Relaxed structures: AgNiS2

Films of AgNiS2 with (11-20) faces were cut to different thicknesses. Each has the bulk's composition, and bare surfaces. Indices refer to the conventional cell of the ordered crystal (P63/mmc). The in-plane lattice was held at the bulk's, and all atoms relaxed.

The (11-20) surface of AgNiS2 (P63/mmc), 5.0 Å film, relaxed in r2SCAN:
24
Lattice="14.3003 0 0 0 5.8231 0 0 0 16.3209" pbc="T T F"
S 8.332 1.106 6.474
S 13.118 1.106 6.474
S 1.182 4.717 6.474
S 5.968 4.717 6.474
Ag 10.725 1.147 6.754
Ni 0 2.912 6.799
Ni 7.15 2.912 6.799
Ag 3.575 4.676 6.754
Ni 0 0 8.16
Ni 7.15 0 8.16
S 1.267 1.798 8.16
S 5.883 1.798 8.16
Ag 3.575 2.138 8.16
Ag 10.725 3.685 8.16
S 8.417 4.026 8.16
S 13.033 4.026 8.16
Ni 0 2.912 9.522
Ni 7.15 2.912 9.522
Ag 10.725 1.147 9.567
Ag 3.575 4.676 9.567
S 8.332 1.106 9.847
S 13.118 1.106 9.847
S 1.182 4.717 9.847
S 5.968 4.717 9.847

The (11-20) surface of AgNiS2 (P63/mmc), 5.0 Å film, relaxed in PBEsol:
24
Lattice="14.1329 0 0 0 5.7539 0 0 0 16.3209" pbc="T T F"
S 8.238 1.075 6.488
S 12.962 1.075 6.488
S 1.171 4.679 6.488
S 5.895 4.679 6.488
Ag 10.6 1.115 6.774
Ni 0 2.877 6.801
Ni 7.066 2.877 6.801
Ag 3.533 4.639 6.774
Ni 0 0 8.16
Ni 7.066 0 8.16
S 1.256 1.786 8.16
S 5.811 1.786 8.16
Ag 3.533 2.151 8.16
Ag 10.6 3.603 8.16
S 8.322 3.968 8.16
S 12.877 3.968 8.16
Ag 10.6 1.115 9.547
Ni 0 2.877 9.52
Ni 7.066 2.877 9.52
Ag 3.533 4.639 9.547
S 8.238 1.075 9.833
S 12.962 1.075 9.833
S 1.171 4.679 9.833
S 5.895 4.679 9.833

The (11-20) surface of AgNiS2 (P63/mmc), 6.6 Å film, relaxed in r2SCAN:
32
Lattice="14.3003 0 0 0 5.8231 0 0 0 17.9814" pbc="T T F"
S 8.336 1.123 6.463
S 13.114 1.123 6.463
S 1.186 4.701 6.463
S 5.964 4.701 6.463
Ni 0 2.912 6.762
Ni 7.15 2.912 6.762
Ag 10.725 1.17 6.88
Ag 3.575 4.653 6.88
Ni 0 0 8.111
Ni 7.15 0 8.111
S 1.218 1.832 8.174
Ag 3.575 1.779 8.23
S 5.932 1.832 8.174
S 8.368 3.991 8.174
Ag 10.725 4.044 8.23
S 13.082 3.991 8.174
S 8.368 1.08 9.807
Ag 10.725 1.133 9.751
S 13.082 1.08 9.807
S 1.218 4.743 9.807
Ag 3.575 4.69 9.751
S 5.932 4.743 9.807
Ni 0 2.912 9.87
Ni 7.15 2.912 9.87
Ag 3.575 1.742 11.102
Ag 10.725 4.081 11.102
Ni 0 0 11.219
Ni 7.15 0 11.219
S 1.186 1.789 11.518
S 5.964 1.789 11.518
S 8.336 4.034 11.518
S 13.114 4.034 11.518

The (11-20) surface of AgNiS2 (P63/mmc), 6.6 Å film, relaxed in PBEsol:
32
Lattice="14.1329 0 0 0 5.7539 0 0 0 17.9814" pbc="T T F"
S 8.238 1.094 6.476
S 12.961 1.094 6.476
S 1.172 4.66 6.476
S 5.895 4.66 6.476
Ni 0 2.877 6.757
Ni 7.066 2.877 6.757
Ag 10.6 1.127 6.889
Ag 3.533 4.627 6.889
Ni 0 0 8.121
Ni 7.066 0 8.121
S 1.198 1.83 8.207
S 5.868 1.83 8.207
S 8.264 3.924 8.207
S 12.935 3.924 8.207
Ag 3.533 1.777 8.283
Ag 10.6 3.977 8.283
Ag 10.6 1.1 9.699
Ag 3.533 4.654 9.699
S 8.264 1.047 9.775
S 12.935 1.047 9.775
S 1.198 4.707 9.775
S 5.868 4.707 9.775
Ni 0 2.877 9.86
Ni 7.066 2.877 9.86
Ag 3.533 1.75 11.092
Ag 10.6 4.004 11.092
Ni 0 0 11.225
Ni 7.066 0 11.225
S 1.172 1.783 11.506
S 5.895 1.783 11.506
S 8.238 3.97 11.506
S 12.961 3.97 11.506

The (11-20) surface of AgNiS2 (P63/mmc), 8.3 Å film, relaxed in r2SCAN:
40
Lattice="14.3003 0 0 0 5.8231 0 0 0 19.6419" pbc="T T F"
S 8.357 1.124 6.528
S 13.094 1.124 6.528
S 1.207 4.699 6.528
S 5.943 4.699 6.528
Ni 0 2.912 6.781
Ni 7.15 2.912 6.781
Ag 10.725 1.204 6.964
Ag 3.575 4.619 6.964
Ni 0 0 8.108
Ni 7.15 0 8.108
S 1.244 1.817 8.116
S 5.906 1.817 8.116
S 8.394 4.006 8.116
S 13.056 4.006 8.116
Ag 3.575 1.742 8.341
Ag 10.725 4.082 8.341
S 8.306 0.98 9.821
Ag 10.725 0.986 9.821
S 13.145 0.98 9.821
Ni 0 2.912 9.821
Ni 7.15 2.912 9.821
S 1.156 4.843 9.821
Ag 3.575 4.837 9.821
S 5.995 4.843 9.821
Ag 3.575 1.742 11.301
Ag 10.725 4.082 11.301
Ni 0 0 11.534
Ni 7.15 0 11.534
S 1.244 1.817 11.526
S 5.906 1.817 11.526
S 8.394 4.006 11.526
S 13.056 4.006 11.526
Ag 10.725 1.204 12.678
Ag 3.575 4.619 12.678
Ni 0 2.912 12.861
Ni 7.15 2.912 12.861
S 8.357 1.124 13.114
S 13.094 1.124 13.114
S 1.207 4.699 13.114
S 5.943 4.699 13.114

The (11-20) surface of AgNiS2 (P63/mmc), 8.3 Å film, relaxed in PBEsol:
40
Lattice="14.1329 0 0 0 5.7539 0 0 0 19.6419" pbc="T T F"
S 8.264 1.101 6.563
S 12.935 1.101 6.563
S 1.197 4.652 6.563
S 5.869 4.652 6.563
Ni 0 2.877 6.785
Ni 7.066 2.877 6.785
Ag 10.6 1.182 7.018
Ag 3.533 4.572 7.018
Ni 0 0 8.13
Ni 7.066 0 8.13
S 1.224 1.808 8.143
S 5.843 1.808 8.143
S 8.29 3.946 8.143
S 12.909 3.946 8.143
Ag 3.533 1.748 8.379
Ag 10.6 4.006 8.379
S 8.21 0.958 9.821
Ag 10.6 0.955 9.821
S 12.99 0.958 9.821
Ni 0 2.877 9.821
Ni 7.066 2.877 9.821
S 1.143 4.796 9.821
Ag 3.533 4.799 9.821
S 5.923 4.796 9.821
Ag 3.533 1.748 11.263
Ag 10.6 4.006 11.263
Ni 0 0 11.512
Ni 7.066 0 11.512
S 1.224 1.808 11.499
S 5.843 1.808 11.499
S 8.29 3.946 11.499
S 12.909 3.946 11.499
Ag 10.6 1.182 12.624
Ag 3.533 4.572 12.624
Ni 0 2.877 12.857
Ni 7.066 2.877 12.857
S 8.264 1.101 13.079
S 12.935 1.101 13.079
S 1.197 4.652 13.079
S 5.869 4.652 13.079
